Relaxed structures: La5GaAl2

One point defect at a time was put into La5GaAl2: Al vacancy; Ga vacancy; La vacancy (6-fold site). The perfect cell has 32 atoms. Its lattice was held, and the atoms relaxed.

A neutral Al vacancy in La5GaAl2 (I4/mcm), 32-atom cell, relaxed in r2SCAN:
{"group": "Amm2", "cell": {"a": 12.779, "b": 12.269, "c": 12.269}, "sites": [["Al", "2a", 0, 0, 0.3841], ["Al", "2a", 0, 0, 0.6096], ["Al", "2b", 0.5, 0, 0.1369], ["Al", "4d", 0, 0.1184, 0.0029], ["Al", "4e", 0.5, 0.1244, 0.5041], ["Ga", "8f", 0.2518, 0.2483, 0.7487], ["La", "4c", 0.1457, 0, 0.8231], ["La", "4c", 0.158, 0, 0.1739], ["La", "4c", 0.3452, 0, 0.3362], ["La", "4c", 0.346, 0, 0.6753], ["La", "4d", 0, 0.2491, 0.2512], ["La", "4e", 0.5, 0.2432, 0.2434], ["La", "8f", 0.1605, 0.1759, 0.4999], ["La", "8f", 0.3547, 0.16, 0.9939]]}

A neutral Al vacancy in La5GaAl2 (I4/mcm), 32-atom cell, relaxed in PBEsol:
{"group": "Amm2", "cell": {"a": 12.447, "b": 12.069, "c": 12.069}, "sites": [["Al", "2a", 0, 0, 0.3841], ["Al", "2a", 0, 0, 0.6105], ["Al", "2b", 0.5, 0, 0.1347], ["Al", "4d", 0, 0.1229, 0.0043], ["Al", "4e", 0.5, 0.1268, 0.5041], ["Ga", "8f", 0.2515, 0.2492, 0.7482], ["La", "4c", 0.1455, 0, 0.8245], ["La", "4c", 0.1582, 0, 0.174], ["La", "4c", 0.3447, 0, 0.3357], ["La", "4c", 0.3485, 0, 0.6784], ["La", "4d", 0, 0.2494, 0.754], ["La", "4e", 0.5, 0.2413, 0.243], ["La", "8f", 0.1665, 0.1729, 0.501], ["La", "8f", 0.3513, 0.1577, 0.9898]]}

A neutral Ga vacancy in La5GaAl2 (I4/mcm), 32-atom cell, relaxed in r2SCAN:
{"group": "P422", "cell": {"a": 8.676, "c": 12.779}, "sites": [["Al", "8p", 0.1162, 0.3781, 0.2554], ["Ga", "1a", 0, 0, 0], ["Ga", "1c", 0.5, 0.5, 0], ["Ga", "1d", 0.5, 0.5, 0.5], ["La", "2g", 0, 0, 0.3156], ["La", "2h", 0.5, 0.5, 0.2446], ["La", "8p", 0.1681, 0.318, 0.9001], ["La", "8p", 0.1818, 0.3389, 0.5924]]}

A neutral Ga vacancy in La5GaAl2 (I4/mcm), 32-atom cell, relaxed in PBEsol:
{"group": "P422", "cell": {"a": 8.534, "c": 12.447}, "sites": [["Al", "8p", 0.1192, 0.3747, 0.2535], ["Ga", "1a", 0, 0, 0], ["Ga", "1c", 0.5, 0.5, 0], ["Ga", "1d", 0.5, 0.5, 0.5], ["La", "2g", 0, 0, 0.3155], ["La", "2h", 0.5, 0.5, 0.246], ["La", "8p", 0.1665, 0.3213, 0.9035], ["La", "8p", 0.1791, 0.3403, 0.5913]]}

A neutral La vacancy (6-fold site) in La5GaAl2 (I4/mcm), 32-atom cell, relaxed in r2SCAN:
31
Lattice="0 8.6758 0 8.6758 0 0 0 0 -12.7785" pbc="T T T"
Al 5.402 1.064 -12.562
La 4.087 4.524 -12.503
Al 3.403 7.741 -12.511
La 0.186 8.425 -12.503
La 7.28 2.942 -10.866
La 2.818 1.64 -10.729
La 5.978 7.156 -10.729
Ga 8.666 0.204 -9.459
Ga 4.542 4.328 -9.459
La 2.572 6.91 -8.914
La 5.903 1.566 -8.488
La 1.435 2.94 -8.286
La 7.278 5.773 -8.286
Al 3.247 0.87 -6.835
Al 5.208 7.585 -6.835
Al 7.648 3.31 -6.183
La 4.325 4.31 -6.246
Al 1.032 5.37 -6.201
La 8.648 8.663 -6.246
La 5.68 1.342 -4.633
La 2.972 7.31 -4.541
La 1.596 2.708 -4.424
La 7.046 5.934 -4.424
Ga 4.335 4.38 -3.083
Ga 0.042 8.673 -3.083
La 1.516 5.854 -2.227
La 7.09 2.752 -2.102
La 2.895 1.52 -1.838
La 5.858 7.233 -1.838
Al 0.955 3.342 -0.21
Al 7.68 5.293 -0.21

A neutral La vacancy (6-fold site) in La5GaAl2 (I4/mcm), 32-atom cell, relaxed in PBEsol:
31
Lattice="0 8.5343 0 8.5343 0 0 0 0 -12.4472" pbc="T T T"
Al 5.366 1.099 -12.4
Al 0.984 3.317 -12.425
Al 7.585 5.251 -12.425
Al 3.304 7.571 -12.412
La 4.095 4.431 -12.139
La 0.164 8.362 -12.139
La 2.842 1.53 -10.488
La 7.126 2.859 -10.458
La 5.797 7.109 -10.488
Ga 8.5 0.183 -9.147
Ga 4.45 4.233 -9.147
La 2.484 6.751 -8.756
La 5.745 1.478 -8.221
La 1.431 2.917 -8.215
La 7.185 5.698 -8.215
Al 3.104 0.798 -6.662
Al 5.065 7.371 -6.662
Al 7.509 3.242 -6.144
Al 1.07 5.337 -6.122
La 4.259 4.179 -6.014
La 8.446 8.526 -6.014
La 5.594 1.327 -4.464
La 1.574 2.673 -4.402
La 6.94 5.841 -4.402
La 2.94 7.207 -4.281
Ga 0.054 0.024 -2.945
Ga 4.292 4.322 -2.945
La 7.087 2.819 -2.058
La 1.426 5.693 -2.149
La 2.808 1.592 -1.829
La 5.859 7.075 -1.829
